Relaxed structures: CdSc2Zr

Biaxial strain was applied to CdSc2Zr in the (001) plane. Positive strain is tensile. The atoms and the rest of the lattice relaxed, so that the only stress is the imposed one.

CdSc2Zr (P4/mmm), relaxed in N12 (VASP):
{"group": "P4/mmm", "cell": {"a": 3.251, "c": 8.418}, "sites": [["Cd", "1c", 0.5, 0.5, 0], ["Sc", "2g", 0, 0, 0.2442], ["Zr", "1d", 0.5, 0.5, 0.5]]}

CdSc2Zr (P4/mmm), +0.75% biaxial strain in the (001) plane, relaxed in r2SCAN (VASP):
{"group": "P4/mmm", "cell": {"a": 3.323, "c": 8.35}, "sites": [["Cd", "1c", 0.5, 0.5, 0], ["Sc", "2g", 0, 0, 0.2407], ["Zr", "1d", 0.5, 0.5, 0.5]]}

CdSc2Zr (P4/mmm), +0.75% biaxial strain in the (001) plane, relaxed in PBEsol (VASP):
{"group": "P4/mmm", "cell": {"a": 3.263, "c": 8.277}, "sites": [["Cd", "1c", 0.5, 0.5, 0], ["Sc", "2g", 0, 0, 0.2429], ["Zr", "1d", 0.5, 0.5, 0.5]]}

CdSc2Zr (P4/mmm), +0.75% biaxial strain in the (001) plane, relaxed in N12 (VASP):
{"group": "P4/mmm", "cell": {"a": 3.276, "c": 8.333}, "sites": [["Cd", "1c", 0.5, 0.5, 0], ["Sc", "2g", 0, 0, 0.2438], ["Zr", "1d", 0.5, 0.5, 0.5]]}

CdSc2Zr (P4/mmm), +1.5% biaxial strain in the (001) plane, relaxed in r2SCAN (VASP):
{"group": "P4/mmm", "cell": {"a": 3.347, "c": 8.268}, "sites": [["Cd", "1c", 0.5, 0.5, 0], ["Sc", "2g", 0, 0, 0.2402], ["Zr", "1d", 0.5, 0.5, 0.5]]}

CdSc2Zr (P4/mmm), +1.5% biaxial strain in the (001) plane, relaxed in PBEsol (VASP):
{"group": "P4/mmm", "cell": {"a": 3.288, "c": 8.194}, "sites": [["Cd", "1c", 0.5, 0.5, 0], ["Sc", "2g", 0, 0, 0.2423], ["Zr", "1d", 0.5, 0.5, 0.5]]}

CdSc2Zr (P4/mmm), +1.5% biaxial strain in the (001) plane, relaxed in N12 (VASP):
{"group": "P4/mmm", "cell": {"a": 3.3, "c": 8.249}, "sites": [["Cd", "1c", 0.5, 0.5, 0], ["Sc", "2g", 0, 0, 0.2433], ["Zr", "1d", 0.5, 0.5, 0.5]]}

CdSc2Zr (P4/mmm), +2.25% biaxial strain in the (001) plane, relaxed in r2SCAN (VASP):
{"group": "P4/mmm", "cell": {"a": 3.372, "c": 8.19}, "sites": [["Cd", "1c", 0.5, 0.5, 0], ["Sc", "2g", 0, 0, 0.2399], ["Zr", "1d", 0.5, 0.5, 0.5]]}

CdSc2Zr (P4/mmm), +2.25% biaxial strain in the (001) plane, relaxed in PBEsol (VASP):
{"group": "P4/mmm", "cell": {"a": 3.312, "c": 8.112}, "sites": [["Cd", "1c", 0.5, 0.5, 0], ["Sc", "2g", 0, 0, 0.2418], ["Zr", "1d", 0.5, 0.5, 0.5]]}

CdSc2Zr (P4/mmm), +2.25% biaxial strain in the (001) plane, relaxed in N12 (VASP):
{"group": "P4/mmm", "cell": {"a": 3.324, "c": 8.169}, "sites": [["Cd", "1c", 0.5, 0.5, 0], ["Sc", "2g", 0, 0, 0.2427], ["Zr", "1d", 0.5, 0.5, 0.5]]}

CdSc2Zr (P4/mmm), +2.25% biaxial strain in the (001) plane, other dimensions held, relaxed in r2SCAN (VASP):
{"group": "P4/mmm", "cell": {"a": 3.372, "c": 8.434}, "sites": [["Cd", "1c", 0.5, 0.5, 0], ["Sc", "2g", 0, 0, 0.2411], ["Zr", "1d", 0.5, 0.5, 0.5]]}

CdSc2Zr (P4/mmm), +2.25% biaxial strain in the (001) plane, other dimensions held, relaxed in PBEsol (VASP):
{"group": "P4/mmm", "cell": {"a": 3.312, "c": 8.359}, "sites": [["Cd", "1c", 0.5, 0.5, 0], ["Sc", "2g", 0, 0, 0.2432], ["Zr", "1d", 0.5, 0.5, 0.5]]}

CdSc2Zr (P4/mmm), +2.25% biaxial strain in the (001) plane, other dimensions held, relaxed in N12 (VASP):
{"group": "P4/mmm", "cell": {"a": 3.324, "c": 8.418}, "sites": [["Cd", "1c", 0.5, 0.5, 0], ["Sc", "2g", 0, 0, 0.2446], ["Zr", "1d", 0.5, 0.5, 0.5]]}
